Sn2Pb2SeS3 (I4/mmm)

Sn2Pb2SeS3 was modelled from SnGeTe2 (P4/mmm; itself made from GeTe by substitution) by replacing Te by Se, then replacing Ge by Pb, then replacing 75% of the Se by S in an ordered pattern.

We optimised the atoms and lattice with plane-wave PBEsol in VASP, keeping the symmetry. For comparison we relaxed it with the machine-learned potential PET-OMAD-S.

Computing times, on virtual CPUs of a shared server
Method | k-points | One run
PBEsol (VASP) | 5×5×5 | 2.9 min on 1 CPU
PET-OMAD-S | n/a | under 1 s on 1 CPU
One run is the wall time to compute the 8-atom cell from scratch, at fixed geometry with those k-points, plus any analysis of its bands, orbitals and charges, which differs between methods.

A machine-learned potential finds that this structure, once disturbed, distorts and gains at least 7 meV per atom. The formation energy's elemental references include the S8 molecule.

Method | Formation energy (eV/atom) | Volume per atom (Å³) | Bulk modulus (GPa)
PBEsol | −0.492 | 25.44 | n/a
PET-OMAD-S | −0.495 | 25.41 | 54

It has no band gap in PBEsol.

At 0 K, PET-OMAD-S finds it unstable, with imaginary vibration at the zone centre (down to 99i cm⁻¹).

data_Sn2Pb2SeS3
_symmetry_space_group_name_H-M 'I4/mmm'
_symmetry_Int_Tables_number 139
_cell_length_a 5.878
_cell_length_b 5.878
_cell_length_c 11.782
_cell_angle_alpha 90
_cell_angle_beta 90
_cell_angle_gamma 90
loop_
_atom_site_label
_atom_site_fract_x
_atom_site_fract_y
_atom_site_fract_z
Pb1 0 0 0.2557
Sn1 0 0.5 0
S1 0 0.5 0.25
S2 0 0 0.5
Se1 0 0 0

Sn has 4 S at 2.94 to 2.95 and 2 Se at 2.94 Å; Pb has 5 S at 2.88 to 2.94 and 1 Se at 3.01 Å.